Relaxed structures: BaLuCuS3

In BaLuCuS3, a fraction x of the Cu atoms was replaced by Ag. Every composition used one cell of 12 atoms with 2 of these sites, and the atoms and the lattice relaxed.

BaLuCuS3 (Cmcm), relaxed in PBEsol (GPAW):
{"group": "Cmcm", "cell": {"a": 3.919, "b": 13.332, "c": 9.941}, "sites": [["Ba", "4c", 0, 0.2556, 0.75], ["Cu", "4c", 0, 0.468, 0.25], ["Lu", "4a", 0, 0, 0], ["S", "4c", 0, 0.0654, 0.25], ["S", "8f", 0, 0.3689, 0.0589]]}
